HfZrFeNi (Amm2)

This crystal was modelled from HfZrCoNi (Amm2) by replacing Co by Fe.

r2SCAN: meta-GGA DFT (our DFT code), gave the structure
HSE06: hybrid DFT (our DFT code), at the r2SCAN geometry
PBEsol: plane-wave DFT (our DFT code), relaxed for itself
RPA@r2SCAN: random-phase approximation (VASP), at the r2SCAN geometry

Computing times, on virtual CPUs of a shared Intel Xeon server
Method | k-points | One run
r2SCAN (our DFT code) | 9×11×11 | 2.7 min on 1 CPU
r2SCAN (VASP) | 9×11×11 | not given
PBEsol (our DFT code) | 9×11×11 | 1.9 min on 1 CPU
rMS-RPBEl (VASP) | 9×11×11 | not given
r2SCAN+rVV10 (our DFT code) | 9×11×11 | 83 s on 1 CPU
HSE06 (our DFT code) | 9×10×10 | 79 s on 6 CPUs
HISS (our DFT code) | 9×10×10 | 82 s on 6 CPUs
RPA@r2SCAN (VASP) | n/a | not given
One run is the wall time to compute the 4-atom cell from scratch, at fixed geometry with those k-points, plus any analysis of its bands, orbitals and charges, which differs between methods. The RPA's time for a cell covers about twenty starts of its program, on the primitive cell and several k-meshes, which count as one run.

The properties listed below are for a state with no moment on Fe or Ni. The RPA's numerical error is about 5 meV per atom in a crystal with a clear gap and 15 in one without, or at times three times that, so it doesn't resolve smaller differences. Its formation energies count from magnetic elements whose own energies can be 0.1 to 0.2 eV per atom off. HSE06 tends to make a metal's bands too wide and its moments too large, so a GGA is often nearer to measurement. The density of states is a broadened average over interpolated bands, and can be 20% or more from the value at the Fermi level itself.

The crystal is orthorhombic (Amm2). Its primitive cell in POSCAR format:
HfZrFeNi
1.0
4.1823 0 0
0 1.604 4.7726
0 -1.604 4.7726
Fe Ni Zr Hf
1 1 1 1
Direct
0 0.275 0.275
0.5 0.4418 0.4418
0.5 0.7187 0.7187
0 0.0004 0.0004

Property | Method and value
Formation energy (eV/atom) | r2SCAN gives −0.157, PBEsol gives −0.325, RPA@r2SCAN gives −0.243
Volume per atom (Å³) | r2SCAN gives 16.01, PBEsol gives 15.67
Density of states within 0.4 eV of E_F (states/eV per atom) | r2SCAN gives 0.82, HSE06 gives 0.56, PBEsol gives 0.93

It has no band gap in r2SCAN. It has none in HSE06 or HISS either.

At 0 K, the machine-learned potential SevenNet-0 finds almost no stiffness against one strain.